Relaxed structures: TiAg

In TiAg, every Ag atom was replaced by Li, Mg, Zn or Hg. Each began in the structure of TiAg, and the atoms and the lattice relaxed within its symmetry.

TiAg (P4/nmm), relaxed in AM05 (VASP):
{"group": "P4/nmm", "origin": 2, "cell": {"a": 2.865, "c": 8.079}, "sites": [["Ag", "2c", 0.25, 0.25, 0.3728], ["Ti", "2c", 0.25, 0.25, 0.884]]}

TiAg (P4/nmm), relaxed in rMS-RPBEl (VASP):
{"group": "P4/nmm", "origin": 2, "cell": {"a": 2.915, "c": 8.116}, "sites": [["Ag", "2c", 0.25, 0.25, 0.3724], ["Ti", "2c", 0.25, 0.25, 0.8829]]}

TiAg (P4/nmm), relaxed in optB88-vdW (SIESTA):
{"group": "P4/nmm", "origin": 2, "cell": {"a": 2.914, "c": 8.165}, "sites": [["Ag", "2c", 0.25, 0.25, 0.3702], ["Ti", "2c", 0.25, 0.25, 0.8859]]}

TiLi (P4/nmm), relaxed in r2SCAN (our DFT code) (doubtful):
{"group": "P4/nmm", "origin": 2, "cell": {"a": 2.829, "c": 9.331}, "sites": [["Li", "2c", 0.25, 0.25, 0.3677], ["Ti", "2c", 0.25, 0.25, 0.8994]]}

TiLi (P4/nmm), relaxed in r2SCAN+D3(BJ)-ATM (our DFT code):
{"group": "P4/nmm", "origin": 2, "cell": {"a": 2.848, "c": 8.777}, "sites": [["Li", "2c", 0.25, 0.25, 0.3751], ["Ti", "2c", 0.25, 0.25, 0.894]]}

TiLi (P4/nmm), relaxed in rMS-RPBEl (VASP):
{"group": "P4/nmm", "origin": 2, "cell": {"a": 2.862, "c": 9.277}, "sites": [["Li", "2c", 0.25, 0.25, 0.3668], ["Ti", "2c", 0.25, 0.25, 0.8991]]}

TiLi (P4/nmm), relaxed in HISS (our DFT code):
{"group": "P4/nmm", "origin": 2, "cell": {"a": 2.789, "c": 9.841}, "sites": [["Li", "2c", 0.25, 0.25, 0.3611], ["Ti", "2c", 0.25, 0.25, 0.9053]]}

TiLi (P4/nmm), relaxed in HSE06 (our DFT code):
{"group": "P4/nmm", "origin": 2, "cell": {"a": 2.809, "c": 9.565}, "sites": [["Li", "2c", 0.25, 0.25, 0.3643], ["Ti", "2c", 0.25, 0.25, 0.9027]]}

TiMg (P4/nmm), relaxed in r2SCAN+D3(BJ)-ATM (our DFT code):
{"group": "P4/nmm", "origin": 2, "cell": {"a": 2.866, "c": 9.306}, "sites": [["Mg", "2c", 0.25, 0.25, 0.3664], ["Ti", "2c", 0.25, 0.25, 0.8958]]}

TiMg (P4/nmm), relaxed in rMS-RPBEl (VASP):
{"group": "P4/nmm", "origin": 2, "cell": {"a": 2.916, "c": 9.403}, "sites": [["Mg", "2c", 0.25, 0.25, 0.3644], ["Ti", "2c", 0.25, 0.25, 0.8972]]}

TiMg (P4/nmm), relaxed in HISS (our DFT code):
{"group": "P4/nmm", "origin": 2, "cell": {"a": 2.88, "c": 9.327}, "sites": [["Mg", "2c", 0.25, 0.25, 0.3649], ["Ti", "2c", 0.25, 0.25, 0.899]]}

TiMg (P4/nmm), relaxed in HSE06 (our DFT code):
{"group": "P4/nmm", "origin": 2, "cell": {"a": 2.885, "c": 9.326}, "sites": [["Mg", "2c", 0.25, 0.25, 0.3652], ["Ti", "2c", 0.25, 0.25, 0.8982]]}

TiZn (P4/nmm), relaxed in r2SCAN+D3(BJ)-ATM (our DFT code):
{"group": "P4/nmm", "origin": 2, "cell": {"a": 2.857, "c": 7.453}, "sites": [["Ti", "2c", 0.25, 0.25, 0.8647], ["Zn", "2c", 0.25, 0.25, 0.3924]]}

TiZn (P4/nmm), relaxed in rMS-RPBEl (VASP):
{"group": "P4/nmm", "origin": 2, "cell": {"a": 2.875, "c": 7.573}, "sites": [["Ti", "2c", 0.25, 0.25, 0.8653], ["Zn", "2c", 0.25, 0.25, 0.3901]]}

TiZn (P4/nmm), relaxed in HISS (our DFT code):
{"group": "P4/nmm", "origin": 2, "cell": {"a": 2.926, "c": 7.243}, "sites": [["Ti", "2c", 0.25, 0.25, 0.8693], ["Zn", "2c", 0.25, 0.25, 0.3926]]}

TiZn (P4/nmm), relaxed in HSE06 (our DFT code):
{"group": "P4/nmm", "origin": 2, "cell": {"a": 2.838, "c": 7.773}, "sites": [["Ti", "2c", 0.25, 0.25, 0.87], ["Zn", "2c", 0.25, 0.25, 0.3865]]}

TiHg (P4/nmm), relaxed in r2SCAN (our DFT code):
{"group": "P4/nmm", "origin": 2, "cell": {"a": 2.947, "c": 8.754}, "sites": [["Hg", "2c", 0.25, 0.25, 0.3594], ["Ti", "2c", 0.25, 0.25, 0.8897]]}

TiHg (P4/nmm), relaxed in PBEsol (our DFT code):
{"group": "P4/nmm", "origin": 2, "cell": {"a": 2.924, "c": 8.619}, "sites": [["Hg", "2c", 0.25, 0.25, 0.3603], ["Ti", "2c", 0.25, 0.25, 0.8885]]}

TiHg (P4/nmm), relaxed in AM05 (VASP):
{"group": "P4/nmm", "origin": 2, "cell": {"a": 2.925, "c": 8.642}, "sites": [["Hg", "2c", 0.25, 0.25, 0.36], ["Ti", "2c", 0.25, 0.25, 0.8889]]}

TiHg (P4/nmm), relaxed in r2SCAN+D3(BJ)-ATM (our DFT code):
{"group": "P4/nmm", "origin": 2, "cell": {"a": 2.932, "c": 8.72}, "sites": [["Hg", "2c", 0.25, 0.25, 0.36], ["Ti", "2c", 0.25, 0.25, 0.8893]]}

TiHg (P4/nmm), relaxed in rMS-RPBEl (VASP):
{"group": "P4/nmm", "origin": 2, "cell": {"a": 3.012, "c": 8.398}, "sites": [["Hg", "2c", 0.25, 0.25, 0.3607], ["Ti", "2c", 0.25, 0.25, 0.8855]]}

TiHg (P4/nmm), relaxed in HISS (our DFT code):
{"group": "P4/nmm", "origin": 2, "cell": {"a": 2.923, "c": 8.777}, "sites": [["Hg", "2c", 0.25, 0.25, 0.3606], ["Ti", "2c", 0.25, 0.25, 0.8929]]}

TiHg (P4/nmm), relaxed in HSE06 (our DFT code):
{"group": "P4/nmm", "origin": 2, "cell": {"a": 2.925, "c": 8.868}, "sites": [["Hg", "2c", 0.25, 0.25, 0.3593], ["Ti", "2c", 0.25, 0.25, 0.8935]]}

TiHg (P4/nmm), relaxed in optB88-vdW (SIESTA):
{"group": "P4/nmm", "origin": 2, "cell": {"a": 2.971, "c": 8.455}, "sites": [["Hg", "2c", 0.25, 0.25, 0.3663], ["Ti", "2c", 0.25, 0.25, 0.8873]]}

TiZn (P4/nmm), held on the lattice of TiAg, relaxed in r2SCAN (our DFT code):
{"group": "P4/nmm", "origin": 2, "cell": {"a": 2.893, "c": 8.183}, "sites": [["Ti", "2c", 0.25, 0.25, 0.8701], ["Zn", "2c", 0.25, 0.25, 0.3844]]}

TiZn (P4/nmm), held on the lattice of TiAg, relaxed in PBEsol (our DFT code):
{"group": "P4/nmm", "origin": 2, "cell": {"a": 2.867, "c": 8.078}, "sites": [["Ti", "2c", 0.25, 0.25, 0.8702], ["Zn", "2c", 0.25, 0.25, 0.3839]]}

TiZn (P4/nmm), held on the lattice of TiAg, relaxed in r2SCAN+D3(BJ)-ATM (our DFT code):
{"group": "P4/nmm", "origin": 2, "cell": {"a": 2.882, "c": 8.148}, "sites": [["Ti", "2c", 0.25, 0.25, 0.8698], ["Zn", "2c", 0.25, 0.25, 0.3849]]}

TiZn (P4/nmm), held on the lattice of TiAg, relaxed in rMS-RPBEl (VASP):
{"group": "P4/nmm", "origin": 2, "cell": {"a": 2.915, "c": 8.114}, "sites": [["Ti", "2c", 0.25, 0.25, 0.8695], ["Zn", "2c", 0.25, 0.25, 0.3855]]}

TiZn (P4/nmm), held on the lattice of TiAg, relaxed in HISS (our DFT code):
{"group": "P4/nmm", "origin": 2, "cell": {"a": 2.885, "c": 8.28}, "sites": [["Ti", "2c", 0.25, 0.25, 0.879], ["Zn", "2c", 0.25, 0.25, 0.382]]}

TiZn (P4/nmm), held on the lattice of TiAg, relaxed in HSE06 (our DFT code):
{"group": "P4/nmm", "origin": 2, "cell": {"a": 2.892, "c": 8.271}, "sites": [["Ti", "2c", 0.25, 0.25, 0.8777], ["Zn", "2c", 0.25, 0.25, 0.3814]]}
